Relaxed structures: CuAl7

Films of CuAl7 with (11-20) faces were cut to different thicknesses. Each has the bulk's composition, and bare surfaces. Indices refer to the conventional cell of the ordered crystal (R-3m). On the cubic axes of the simpler crystal in which Al and Cu aren't told apart, (11-20) is of the type {110}. The in-plane lattice was held at the bulk's, and all atoms relaxed.

The (11-20) surface of CuAl7 (R-3m), 4.3 Å film, relaxed in PBE (VASP):
24
Lattice="18.0136 0.0003 0 -0.4524 4.9231 0 0 0 15.8548" pbc="T T F"
Al 9.007 0 6.539
Al 15.926 0.688 6.495
Al 4.205 1.124 6.51
Al 11.193 1.888 6.506
Al 6.369 3.035 6.506
Al 13.356 3.8 6.51
Al 1.635 4.236 6.495
Cu -0.226 2.462 6.674
Cu 0 0 7.927
Al 6.58 0.563 7.927
Al 13.589 1.322 7.927
Al 1.877 1.758 7.927
Al 8.781 2.462 7.927
Al 15.685 3.165 7.927
Al 3.972 3.601 7.927
Al 10.981 4.36 7.927
Cu -0.226 2.462 9.181
Al 9.007 0 9.315
Al 4.205 1.124 9.345
Al 11.193 1.888 9.349
Al 6.369 3.035 9.349
Al 13.356 3.8 9.345
Al 15.926 0.688 9.36
Al 1.635 4.236 9.36

The (11-20) surface of CuAl7 (R-3m), 5.7 Å film, relaxed in PBE (VASP):
32
Lattice="18.0136 0.0003 0 -0.4524 4.9231 0 0 0 17.2822" pbc="T T F"
Al 9.007 0 6.493
Al 4.273 1.068 6.523
Al 11.156 1.972 6.521
Al 6.405 2.952 6.521
Al 13.288 3.856 6.523
Al 15.889 0.719 6.559
Al 1.672 4.205 6.559
Cu -0.226 2.462 6.841
Cu 0 0 7.72
Al 6.629 0.497 7.878
Al 13.543 1.381 7.879
Al 1.888 1.716 7.887
Al 8.781 2.462 7.877
Al 15.673 3.207 7.887
Al 4.018 3.543 7.879
Al 10.932 4.427 7.878
Al 9.007 0 9.405
Al 15.899 0.746 9.395
Al 4.244 1.081 9.403
Al 11.158 1.965 9.404
Al 6.403 2.958 9.404
Al 13.317 3.842 9.403
Al 1.662 4.178 9.395
Cu -0.226 2.462 9.562
Cu 0 0 10.441
Al 1.898 1.743 10.723
Al 15.663 3.18 10.723
Al 6.631 0.49 10.761
Al 13.514 1.394 10.759
Al 8.781 2.462 10.79
Al 4.047 3.529 10.759
Al 10.93 4.433 10.761

The (11-20) surface of CuAl7 (R-3m), 7.1 Å film, relaxed in PBE (VASP):
40
Lattice="18.0136 0.0003 0 -0.4524 4.9231 0 0 0 18.7095" pbc="T T F"
Al 15.918 0.728 6.546
Al 1.643 4.196 6.546
Al 9.007 0 6.585
Al 4.278 1.153 6.563
Al 11.176 1.882 6.579
Al 6.385 3.041 6.579
Al 13.284 3.77 6.563
Cu -0.226 2.462 6.774
Cu 0 0 7.886
Al 6.624 0.579 7.938
Al 13.555 1.296 7.927
Al 1.884 1.767 7.909
Al 8.781 2.462 7.923
Al 15.678 3.156 7.909
Al 4.007 3.628 7.927
Al 10.937 4.344 7.938
Al 9.007 0 9.355
Al 15.929 0.706 9.355
Al 4.246 1.181 9.355
Al 11.164 1.886 9.355
Cu -0.226 2.462 9.355
Al 6.398 3.038 9.355
Al 13.315 3.742 9.355
Al 1.632 4.217 9.355
Cu 0 0 10.823
Al 6.624 0.579 10.772
Al 13.555 1.296 10.783
Al 1.884 1.767 10.801
Al 8.781 2.462 10.786
Al 15.678 3.156 10.801
Al 4.007 3.628 10.783
Al 10.937 4.344 10.772
Cu -0.226 2.462 11.935
Al 9.007 0 12.124
Al 4.278 1.153 12.147
Al 11.176 1.882 12.13
Al 6.385 3.041 12.13
Al 13.284 3.77 12.147
Al 15.918 0.728 12.164
Al 1.643 4.196 12.164
